Relaxed structures: TiC

In TiC, every C atom was replaced by N, Si or Ge. Each began in the structure of TiC, and the atoms and the lattice relaxed within its symmetry.

TiC (Fm-3m), relaxed in SCAN (VASP):
{"group": "Fm-3m", "cell": {"a": 4.323}, "sites": [["C", "4b", 0, 0, 0.5], ["Ti", "4a", 0, 0, 0]]}

TiC (Fm-3m), relaxed in RPBE (SIESTA):
{"group": "Fm-3m", "cell": {"a": 4.362}, "sites": [["C", "4b", 0, 0, 0.5], ["Ti", "4a", 0, 0, 0]]}

TiSi (Fm-3m), relaxed in PBE (Quantum ESPRESSO):
{"group": "Fm-3m", "cell": {"a": 5.092}, "sites": [["Si", "4b", 0, 0, 0.5], ["Ti", "4a", 0, 0, 0]]}

TiSi (Fm-3m), relaxed in SCAN (VASP):
{"group": "Fm-3m", "cell": {"a": 5.076}, "sites": [["Si", "4b", 0, 0, 0.5], ["Ti", "4a", 0, 0, 0]]}

TiSi (Fm-3m), relaxed in RPBE (SIESTA):
{"group": "Fm-3m", "cell": {"a": 5.137}, "sites": [["Si", "4b", 0, 0, 0.5], ["Ti", "4a", 0, 0, 0]]}

TiGe (Fm-3m), relaxed in PBE (Quantum ESPRESSO):
{"group": "Fm-3m", "cell": {"a": 5.194}, "sites": [["Ge", "4b", 0, 0, 0.5], ["Ti", "4a", 0, 0, 0]]}

TiGe (Fm-3m), relaxed in SCAN (VASP):
{"group": "Fm-3m", "cell": {"a": 5.133}, "sites": [["Ge", "4b", 0, 0, 0.5], ["Ti", "4a", 0, 0, 0]]}

TiGe (Fm-3m), relaxed in RPBE (SIESTA):
{"group": "Fm-3m", "cell": {"a": 5.273}, "sites": [["Ge", "4b", 0, 0, 0.5], ["Ti", "4a", 0, 0, 0]]}

TiN (Fm-3m), held on the lattice of TiC, relaxed in PBE (Quantum ESPRESSO):
{"group": "Fm-3m", "cell": {"a": 4.333}, "sites": [["N", "4b", 0, 0, 0.5], ["Ti", "4a", 0, 0, 0]]}

TiN (Fm-3m), held on the lattice of TiC, relaxed in SCAN (VASP):
{"group": "Fm-3m", "cell": {"a": 4.323}, "sites": [["N", "4b", 0, 0, 0.5], ["Ti", "4a", 0, 0, 0]]}

TiN (Fm-3m), held on the lattice of TiC, relaxed in RPBE (SIESTA):
{"group": "Fm-3m", "cell": {"a": 4.362}, "sites": [["N", "4b", 0, 0, 0.5], ["Ti", "4a", 0, 0, 0]]}
